Relaxed structures: ScTl2BiSe4

One point defect at a time was put into ScTl2BiSe4: Se-on-Sc antisite; Tl vacancy (site 2 of 2); Bi vacancy. The perfect cell has 32 atoms. Its lattice was held, and the atoms relaxed.

A neutral Se-on-Sc antisite in ScTl2BiSe4 (P2/m), 32-atom cell, relaxed in r2SCAN:
{"group": "C2/m", "cell": {"a": 14.37, "b": 16.44, "c": 9.059, "beta": 122.29}, "sites": [["Bi", "8j", 0.2448, 0.3759, 0.4901], ["Sc", "2d", 0, 0.5, 0.5], ["Sc", "4h", 0, 0.2491, 0.5], ["Se", "2c", 0, 0, 0.5], ["Se", "4i", 0.2241, 0.5, 0.7033], ["Se", "4i", 0.2414, 0.5, 0.2577], ["Se", "8j", 0.0056, 0.3723, 0.2983], ["Se", "8j", 0.0116, 0.1208, 0.3099], ["Se", "8j", 0.227, 0.2506, 0.7071], ["Tl", "2a", 0, 0, 0], ["Tl", "2b", 0, 0.5, 0], ["Tl", "4g", 0, 0.2479, 0], ["Tl", "8j", 0.2466, 0.1246, 0.9967]]}

A neutral Se-on-Sc antisite in ScTl2BiSe4 (P2/m), 32-atom cell, relaxed in PBEsol:
{"group": "C2/m", "cell": {"a": 14.209, "b": 16.25, "c": 8.896, "beta": 122.56}, "sites": [["Bi", "8j", 0.2455, 0.3758, 0.4909], ["Sc", "2d", 0, 0.5, 0.5], ["Sc", "4h", 0, 0.2499, 0.5], ["Se", "2c", 0, 0, 0.5], ["Se", "4i", 0.2255, 0.5, 0.7081], ["Se", "4i", 0.2449, 0.5, 0.2576], ["Se", "8j", 0.0039, 0.3726, 0.2938], ["Se", "8j", 0.0095, 0.121, 0.306], ["Se", "8j", 0.228, 0.2507, 0.7124], ["Tl", "2a", 0, 0, 0], ["Tl", "2b", 0, 0.5, 0], ["Tl", "4g", 0, 0.2461, 0], ["Tl", "8j", 0.2473, 0.1245, 0.9976]]}

A neutral Tl vacancy (site 2 of 2) in ScTl2BiSe4 (P2/m), 32-atom cell, relaxed in r2SCAN:
{"group": "C2/m", "cell": {"a": 14.37, "b": 16.44, "c": 9.059, "beta": 122.29}, "sites": [["Bi", "2c", 0, 0, 0.5], ["Bi", "2d", 0, 0.5, 0.5], ["Bi", "4h", 0, 0.2458, 0.5], ["Sc", "8j", 0.249, 0.3754, 0.4989], ["Se", "4i", 0.241, 0.5, 0.6951], ["Se", "4i", 0.2415, 0, 0.7002], ["Se", "8j", 0.0223, 0.3753, 0.2887], ["Se", "8j", 0.0252, 0.1245, 0.294], ["Se", "8j", 0.2412, 0.2503, 0.6981], ["Tl", "2b", 0, 0.5, 0], ["Tl", "4g", 0, 0.2475, 0], ["Tl", "8j", 0.2445, 0.1219, 0.0061]]}

A neutral Tl vacancy (site 2 of 2) in ScTl2BiSe4 (P2/m), 32-atom cell, relaxed in PBEsol:
{"group": "C2/m", "cell": {"a": 14.209, "b": 16.25, "c": 8.896, "beta": 122.56}, "sites": [["Bi", "2c", 0, 0, 0.5], ["Bi", "2d", 0, 0.5, 0.5], ["Bi", "4h", 0, 0.2459, 0.5], ["Sc", "8j", 0.2489, 0.3754, 0.4991], ["Se", "4i", 0.2429, 0.5, 0.699], ["Se", "4i", 0.2435, 0, 0.7041], ["Se", "8j", 0.0211, 0.375, 0.2842], ["Se", "8j", 0.0244, 0.1242, 0.2892], ["Se", "8j", 0.243, 0.2503, 0.7022], ["Tl", "2b", 0, 0.5, 0], ["Tl", "4g", 0, 0.2475, 0], ["Tl", "8j", 0.2449, 0.1221, 0.0047]]}

A neutral Bi vacancy in ScTl2BiSe4 (P2/m), 32-atom cell, relaxed in r2SCAN:
{"group": "C2/m", "cell": {"a": 14.37, "b": 16.44, "c": 9.059, "beta": 122.29}, "sites": [["Bi", "2c", 0, 0, 0.5], ["Bi", "4h", 0, 0.26, 0.5], ["Sc", "8j", 0.2476, 0.1255, 0.4946], ["Se", "4i", 0.2317, 0, 0.2686], ["Se", "4i", 0.2406, 0, 0.6921], ["Se", "8j", 0.0177, 0.1249, 0.282], ["Se", "8j", 0.0306, 0.3793, 0.3035], ["Se", "8j", 0.2405, 0.2494, 0.6972], ["Tl", "2a", 0, 0, 0], ["Tl", "2b", 0, 0.5, 0], ["Tl", "4g", 0, 0.2597, 0], ["Tl", "8j", 0.2421, 0.3757, 0.9866]]}

A neutral Bi vacancy in ScTl2BiSe4 (P2/m), 32-atom cell, relaxed in PBEsol:
{"group": "C2/m", "cell": {"a": 14.209, "b": 16.25, "c": 8.896, "beta": 122.56}, "sites": [["Bi", "2c", 0, 0, 0.5], ["Bi", "4h", 0, 0.2576, 0.5], ["Sc", "8j", 0.2494, 0.3758, 0.5012], ["Se", "4i", 0.2432, 0, 0.7016], ["Se", "4i", 0.2441, 0, 0.2858], ["Se", "8j", 0.0204, 0.1259, 0.2833], ["Se", "8j", 0.0252, 0.3781, 0.2889], ["Se", "8j", 0.2432, 0.25, 0.7019], ["Tl", "2a", 0, 0, 0], ["Tl", "2b", 0, 0.5, 0], ["Tl", "4g", 0, 0.259, 0], ["Tl", "8j", 0.2439, 0.3766, 0.9839]]}
